AgAsF4 (Cmmm)

This crystal was derived from AgSbF4 (Cmmm; itself made from MgF2 by substitution) by replacing Sb by As.

Method
VASP relaxed the cell in PBEsol, with PBE PAW potentials (F, As, Ag), a 520 eV cutoff, Gaussian smearing of 0.02 eV. That geometry also served for the hybrid HSE06@PBE (GPAW). A copy was also relaxed with the machine-learned potential PET-MAD-S 1.6.

Computing times, on virtual CPUs of a shared server
Method | k-points | One run
PBEsol (VASP) | 5×5×7 | not given
HSE06@PBE (GPAW) | 3×3×4 | 2.4 min on 2 CPUs
PET-MAD-S 1.6 | n/a | under 1 s on 1 CPU
One run is the wall time to compute the 6-atom cell from scratch, at fixed geometry with those k-points, plus any analysis of its bands, orbitals and charges, which differs between methods.

A machine-learned potential finds that this structure, once disturbed, distorts and gains at least 129 meV per atom. The HSE06@PBE k-mesh misses a band edge, which was reached by a step of 0.23 eV along the PBEsol bands.

Properties
Property | Method and value
Band gap (eV) | PBEsol gives 1.32, HSE06@PBE gives 2.99
Formation energy (eV/atom) | PBEsol gives −1.571, PET-MAD-S 1.6 gives −1.685
Volume per atom (Å³) | PBEsol gives 15.63, PET-MAD-S 1.6 gives 15.91
Bulk modulus (GPa) | PET-MAD-S 1.6 gives 58
Harmonic-mean electron mass (m_e) | PBEsol gives 0.867

In PBEsol the gap is indirect; the valence edge is mainly Ag d and F p.

Stability
At 0 K, PET-MAD-S 1.6 finds it unstable, with imaginary vibration at the zone centre (down to 318i cm⁻¹).

Structure
The crystal is orthorhombic (Cmmm). Its primitive cell in fractional coordinates:
a, b, c = 5.335, 5.335, 3.298 Å; α, β, γ = 90°, 90°, 91.79°
F 0.324 0.676 0
F 0.7654 0.7654 0.5
F 0.676 0.324 0
F 0.2346 0.2346 0.5
Ag 0 0 0
As 0.5 0.5 0.5

Ag has 6 F at 2.40 to 2.48 Å; As has 6 F at 1.97 to 2.13 Å.